Relaxed structures: PdTe

In PdTe, one Pd atom in 16 was replaced by Si, P or Zr. All runs used one cell of 32 atoms, in which the atoms and the lattice relaxed.

Si substituting for Pd in PdTe (P63/mmc), 1 in 16, relaxed in r2SCAN:
{"group": "P-3m1", "cell": {"a": 8.401, "c": 11.448}, "sites": [["Pd", "1b", 0, 0, 0.5], ["Pd", "2c", 0, 0, 0.244], ["Pd", "3e", 0, 0.5, 0], ["Pd", "3f", 0, 0.5, 0.5], ["Pd", "6i", 0.0002, 0.5001, 0.2509], ["Si", "1a", 0, 0, 0], ["Te", "2d", "1/3", "2/3", 0.3787], ["Te", "2d", "1/3", "2/3", 0.8723], ["Te", "6i", 0.1665, 0.333, 0.6244], ["Te", "6i", 0.1696, 0.3392, 0.1262]]}

Si substituting for Pd in PdTe (P63/mmc), 1 in 16, relaxed in PBEsol:
{"group": "P-3m1", "cell": {"a": 8.38, "c": 11.135}, "sites": [["Pd", "1b", 0, 0, 0.5], ["Pd", "2c", 0, 0, 0.2378], ["Pd", "3e", 0, 0.5, 0], ["Pd", "3f", 0, 0.5, 0.5], ["Pd", "6i", 0.0004, 0.5002, 0.251], ["Si", "1a", 0, 0, 0], ["Te", "2d", "1/3", "2/3", 0.3809], ["Te", "2d", "1/3", "2/3", 0.8719], ["Te", "6i", 0.1658, 0.3315, 0.6253], ["Te", "6i", 0.1711, 0.3423, 0.126]]}

Si substituting for Pd in PdTe (P63/mmc), 1 in 16, relaxed in HSE06:
{"group": "P-3m1", "cell": {"a": 8.358, "c": 11.359}, "sites": [["Pd", "1b", 0, 0, 0.5], ["Pd", "2c", 0, 0, 0.244], ["Pd", "3e", 0, 0.5, 0], ["Pd", "3f", 0, 0.5, 0.5], ["Pd", "6i", 0.0007, 0.5004, 0.2508], ["Si", "1a", 0, 0, 0], ["Te", "2d", "1/3", "2/3", 0.3795], ["Te", "2d", "1/3", "2/3", 0.8716], ["Te", "6i", 0.1667, 0.3333, 0.6242], ["Te", "6i", 0.1696, 0.3393, 0.1258]]}

P substituting for Pd in PdTe (P63/mmc), 1 in 16, relaxed in r2SCAN:
{"group": "P3m1", "cell": {"a": 8.384, "c": 11.528}, "sites": [["P", "1b", "1/3", "2/3", 0.9705], ["Pd", "1b", "1/3", "2/3", 0.2532], ["Pd", "1b", "1/3", "2/3", 0.5061], ["Pd", "1b", "1/3", "2/3", 0.7584], ["Pd", "3d", 0.334, 0.167, 0.0029], ["Pd", "3d", 0.3347, 0.1673, 0.5009], ["Pd", "3d", 0.3347, 0.1673, 0.749], ["Pd", "3d", 0.3375, 0.1687, 0.2529], ["Te", "1a", 0, 0, 0.1295], ["Te", "1a", 0, 0, 0.6219], ["Te", "1c", "2/3", "1/3", 0.3784], ["Te", "1c", "2/3", "1/3", 0.8781], ["Te", "3d", 0.1599, 0.3198, 0.8734], ["Te", "3d", 0.1667, 0.3335, 0.377], ["Te", "3d", 0.5009, 0.0017, 0.1312], ["Te", "3d", 0.5013, 0.0026, 0.6241]]}

P substituting for Pd in PdTe (P63/mmc), 1 in 16, relaxed in PBEsol:
{"group": "P3m1", "cell": {"a": 8.351, "c": 11.213}, "sites": [["P", "1b", "1/3", "2/3", 0.9873], ["Pd", "1b", "1/3", "2/3", 0.2498], ["Pd", "1b", "1/3", "2/3", 0.5051], ["Pd", "1b", "1/3", "2/3", 0.7614], ["Pd", "3d", 0.3326, 0.1663, 0.7491], ["Pd", "3d", 0.3337, 0.1669, 0.0016], ["Pd", "3d", 0.3345, 0.1672, 0.5006], ["Pd", "3d", 0.3359, 0.168, 0.2521], ["Te", "1a", 0, 0, 0.1292], ["Te", "1a", 0, 0, 0.6211], ["Te", "1c", "2/3", "1/3", 0.3781], ["Te", "1c", "2/3", "1/3", 0.8758], ["Te", "3d", 0.1603, 0.3207, 0.8727], ["Te", "3d", 0.1669, 0.3339, 0.3769], ["Te", "3d", 0.5004, 0.0007, 0.6255], ["Te", "3d", 0.5018, 0.0036, 0.1292]]}

P substituting for Pd in PdTe (P63/mmc), 1 in 16, relaxed in HSE06:
{"group": "P3m1", "cell": {"a": 8.342, "c": 11.44}, "sites": [["P", "1b", "1/3", "2/3", 0.9688], ["Pd", "1b", "1/3", "2/3", 0.2511], ["Pd", "1b", "1/3", "2/3", 0.5047], ["Pd", "1b", "1/3", "2/3", 0.7571], ["Pd", "3d", 0.3338, 0.1669, 0.5012], ["Pd", "3d", 0.3344, 0.1672, 0.0032], ["Pd", "3d", 0.336, 0.168, 0.7497], ["Pd", "3d", 0.3379, 0.169, 0.2534], ["Te", "1a", 0, 0, 0.1289], ["Te", "1a", 0, 0, 0.6227], ["Te", "1c", "2/3", "1/3", 0.3798], ["Te", "1c", "2/3", "1/3", 0.8778], ["Te", "3d", 0.1606, 0.3212, 0.8741], ["Te", "3d", 0.1667, 0.3334, 0.3766], ["Te", "3d", 0.5016, 0.0033, 0.132], ["Te", "3d", 0.5018, 0.0035, 0.623]]}

Zr substituting for Pd in PdTe (P63/mmc), 1 in 16, relaxed in r2SCAN:
{"group": "P-3m1", "cell": {"a": 8.408, "c": 11.577}, "sites": [["Pd", "1b", 0, 0, 0.5], ["Pd", "2c", 0, 0, 0.2507], ["Pd", "3e", 0, 0.5, 0], ["Pd", "3f", 0, 0.5, 0.5], ["Pd", "6i", 0.0125, 0.5062, 0.7489], ["Te", "2d", "1/3", "2/3", 0.3877], ["Te", "2d", "1/3", "2/3", 0.8805], ["Te", "6i", 0.1676, 0.3352, 0.6233], ["Te", "6i", 0.1702, 0.3403, 0.1329], ["Zr", "1a", 0, 0, 0]]}

Zr substituting for Pd in PdTe (P63/mmc), 1 in 16, relaxed in PBEsol:
{"group": "P-3m1", "cell": {"a": 8.363, "c": 11.299}, "sites": [["Pd", "1b", 0, 0, 0.5], ["Pd", "2c", 0, 0, 0.2503], ["Pd", "3e", 0, 0.5, 0], ["Pd", "3f", 0, 0.5, 0.5], ["Pd", "6i", 0.0086, 0.5043, 0.7491], ["Te", "2d", "1/3", "2/3", 0.3857], ["Te", "2d", "1/3", "2/3", 0.8792], ["Te", "6i", 0.1675, 0.3349, 0.6231], ["Te", "6i", 0.1707, 0.3414, 0.1327], ["Zr", "1a", 0, 0, 0]]}

Zr substituting for Pd in PdTe (P63/mmc), 1 in 16, relaxed in HSE06:
{"group": "P-3m1", "cell": {"a": 8.367, "c": 11.503}, "sites": [["Pd", "1b", 0, 0, 0.5], ["Pd", "2c", 0, 0, 0.2511], ["Pd", "3e", 0, 0.5, 0], ["Pd", "3f", 0, 0.5, 0.5], ["Pd", "6i", 0.0162, 0.5081, 0.7495], ["Te", "2d", "1/3", "2/3", 0.3915], ["Te", "2d", "1/3", "2/3", 0.8845], ["Te", "6i", 0.1679, 0.3359, 0.6231], ["Te", "6i", 0.17, 0.34, 0.1347], ["Zr", "1a", 0, 0, 0]]}
